Relaxed structures: SrNi2As2

In SrNi2As2, every Sr atom was replaced by Ca, Ba or La. Each began in the structure of SrNi2As2, and the atoms and the lattice relaxed within its symmetry.

SrNi2As2 (P-3m1), relaxed in r2SCAN (our DFT code):
{"group": "P-3m1", "cell": {"a": 3.972, "c": 7.035}, "sites": [["As", "2d", "1/3", "2/3", 0.7026], ["Ni", "2d", "1/3", "2/3", 0.3796], ["Sr", "1a", 0, 0, 0]]}

SrNi2As2 (P-3m1), relaxed in PBEsol (our DFT code):
{"group": "P-3m1", "cell": {"a": 3.936, "c": 6.978}, "sites": [["As", "2d", "1/3", "2/3", 0.7046], ["Ni", "2d", "1/3", "2/3", 0.3794], ["Sr", "1a", 0, 0, 0]]}

SrNi2As2 (P-3m1), relaxed in AM05 (VASP):
{"group": "P-3m1", "cell": {"a": 3.942, "c": 6.996}, "sites": [["As", "2d", "1/3", "2/3", 0.7036], ["Ni", "2d", "1/3", "2/3", 0.3795], ["Sr", "1a", 0, 0, 0]]}

SrNi2As2 (P-3m1), relaxed in r2SCAN+SOC (our DFT code):
{"group": "P-3m1", "cell": {"a": 3.971, "c": 7.038}, "sites": [["As", "2d", "1/3", "2/3", 0.7028], ["Ni", "2d", "1/3", "2/3", 0.3797], ["Sr", "1a", 0, 0, 0]]}

SrNi2As2 (P-3m1), relaxed in TM (VASP):
{"group": "P-3m1", "cell": {"a": 3.925, "c": 7.058}, "sites": [["As", "2d", "1/3", "2/3", 0.7057], ["Ni", "2d", "1/3", "2/3", 0.384], ["Sr", "1a", 0, 0, 0]]}

SrNi2As2 (P-3m1), relaxed in HSE06 (our DFT code):
{"group": "P-3m1", "cell": {"a": 3.966, "c": 7.032}, "sites": [["As", "2d", "1/3", "2/3", 0.6996], ["Ni", "2d", "1/3", "2/3", 0.3792], ["Sr", "1a", 0, 0, 0]]}

CaNi2As2 (P-3m1), relaxed in r2SCAN (our DFT code):
{"group": "P-3m1", "cell": {"a": 3.931, "c": 6.677}, "sites": [["As", "2d", "1/3", "2/3", 0.714], ["Ca", "1a", 0, 0, 0], ["Ni", "2d", "1/3", "2/3", 0.3725]]}

CaNi2As2 (P-3m1), relaxed in PBEsol (our DFT code):
{"group": "P-3m1", "cell": {"a": 3.906, "c": 6.606}, "sites": [["As", "2d", "1/3", "2/3", 0.7158], ["Ca", "1a", 0, 0, 0], ["Ni", "2d", "1/3", "2/3", 0.3716]]}

CaNi2As2 (P-3m1), relaxed in AM05 (VASP):
{"group": "P-3m1", "cell": {"a": 3.909, "c": 6.625}, "sites": [["As", "2d", "1/3", "2/3", 0.715], ["Ca", "1a", 0, 0, 0], ["Ni", "2d", "1/3", "2/3", 0.3718]]}

CaNi2As2 (P-3m1), relaxed in r2SCAN+SOC (our DFT code):
{"group": "P-3m1", "cell": {"a": 3.929, "c": 6.681}, "sites": [["As", "2d", "1/3", "2/3", 0.7142], ["Ca", "1a", 0, 0, 0], ["Ni", "2d", "1/3", "2/3", 0.3729]]}

CaNi2As2 (P-3m1), relaxed in HSE06 (our DFT code):
{"group": "P-3m1", "cell": {"a": 3.936, "c": 6.678}, "sites": [["As", "2d", "1/3", "2/3", 0.7071], ["Ca", "1a", 0, 0, 0], ["Ni", "2d", "1/3", "2/3", 0.3666]]}

BaNi2As2 (P-3m1), relaxed in PBEsol (our DFT code):
{"group": "P-3m1", "cell": {"a": 3.915, "c": 7.497}, "sites": [["As", "2d", "1/3", "2/3", 0.6943], ["Ba", "1a", 0, 0, 0], ["Ni", "2d", "1/3", "2/3", 0.3911]]}

BaNi2As2 (P-3m1), relaxed in AM05 (VASP):
{"group": "P-3m1", "cell": {"a": 3.922, "c": 7.502}, "sites": [["As", "2d", "1/3", "2/3", 0.6938], ["Ba", "1a", 0, 0, 0], ["Ni", "2d", "1/3", "2/3", 0.3912]]}

BaNi2As2 (P-3m1), relaxed in r2SCAN+SOC (our DFT code):
{"group": "P-3m1", "cell": {"a": 3.967, "c": 7.538}, "sites": [["As", "2d", "1/3", "2/3", 0.6919], ["Ba", "1a", 0, 0, 0], ["Ni", "2d", "1/3", "2/3", 0.3901]]}

BaNi2As2 (P-3m1), relaxed in TM (VASP):
{"group": "P-3m1", "cell": {"a": 3.919, "c": 7.534}, "sites": [["As", "2d", "1/3", "2/3", 0.6939], ["Ba", "1a", 0, 0, 0], ["Ni", "2d", "1/3", "2/3", 0.3916]]}

BaNi2As2 (P-3m1), relaxed in HSE06 (our DFT code):
{"group": "P-3m1", "cell": {"a": 3.974, "c": 7.478}, "sites": [["As", "2d", "1/3", "2/3", 0.6894], ["Ba", "1a", 0, 0, 0], ["Ni", "2d", "1/3", "2/3", 0.3889]]}

LaNi2As2 (P-3m1), relaxed in r2SCAN (our DFT code):
{"group": "P-3m1", "cell": {"a": 3.977, "c": 6.9}, "sites": [["As", "2d", "1/3", "2/3", 0.7095], ["La", "1a", 0, 0, 0], ["Ni", "2d", "1/3", "2/3", 0.3772]]}

LaNi2As2 (P-3m1), relaxed in PBEsol (our DFT code):
{"group": "P-3m1", "cell": {"a": 3.937, "c": 6.844}, "sites": [["As", "2d", "1/3", "2/3", 0.7107], ["La", "1a", 0, 0, 0], ["Ni", "2d", "1/3", "2/3", 0.3767]]}

LaNi2As2 (P-3m1), relaxed in AM05 (VASP):
{"group": "P-3m1", "cell": {"a": 3.938, "c": 6.843}, "sites": [["As", "2d", "1/3", "2/3", 0.7107], ["La", "1a", 0, 0, 0], ["Ni", "2d", "1/3", "2/3", 0.3768]]}

LaNi2As2 (P-3m1), relaxed in r2SCAN+SOC (our DFT code):
{"group": "P-3m1", "cell": {"a": 3.979, "c": 6.895}, "sites": [["As", "2d", "1/3", "2/3", 0.7095], ["La", "1a", 0, 0, 0], ["Ni", "2d", "1/3", "2/3", 0.377]]}

LaNi2As2 (P-3m1), relaxed in HSE06 (our DFT code):
{"group": "P-3m1", "cell": {"a": 3.99, "c": 6.798}, "sites": [["As", "2d", "1/3", "2/3", 0.7095], ["La", "1a", 0, 0, 0], ["Ni", "2d", "1/3", "2/3", 0.3777]]}

LaNi2As2 (P-3m1), held on the lattice of SrNi2As2, relaxed in r2SCAN (our DFT code):
{"group": "P-3m1", "cell": {"a": 3.972, "c": 7.035}, "sites": [["As", "2d", "1/3", "2/3", 0.7085], ["La", "1a", 0, 0, 0], ["Ni", "2d", "1/3", "2/3", 0.38]]}

LaNi2As2 (P-3m1), held on the lattice of SrNi2As2, relaxed in PBEsol (our DFT code):
{"group": "P-3m1", "cell": {"a": 3.936, "c": 6.978}, "sites": [["As", "2d", "1/3", "2/3", 0.7094], ["La", "1a", 0, 0, 0], ["Ni", "2d", "1/3", "2/3", 0.3794]]}

LaNi2As2 (P-3m1), held on the lattice of SrNi2As2, relaxed in AM05 (VASP):
{"group": "P-3m1", "cell": {"a": 3.942, "c": 6.996}, "sites": [["As", "2d", "1/3", "2/3", 0.7091], ["La", "1a", 0, 0, 0], ["Ni", "2d", "1/3", "2/3", 0.3798]]}

LaNi2As2 (P-3m1), held on the lattice of SrNi2As2, relaxed in r2SCAN+SOC (our DFT code):
{"group": "P-3m1", "cell": {"a": 3.971, "c": 7.037}, "sites": [["As", "2d", "1/3", "2/3", 0.7085], ["La", "1a", 0, 0, 0], ["Ni", "2d", "1/3", "2/3", 0.3801]]}

LaNi2As2 (P-3m1), held on the lattice of SrNi2As2, relaxed in HSE06 (our DFT code):
{"group": "P-3m1", "cell": {"a": 3.966, "c": 7.03}, "sites": [["As", "2d", "1/3", "2/3", 0.7082], ["La", "1a", 0, 0, 0], ["Ni", "2d", "1/3", "2/3", 0.3828]]}
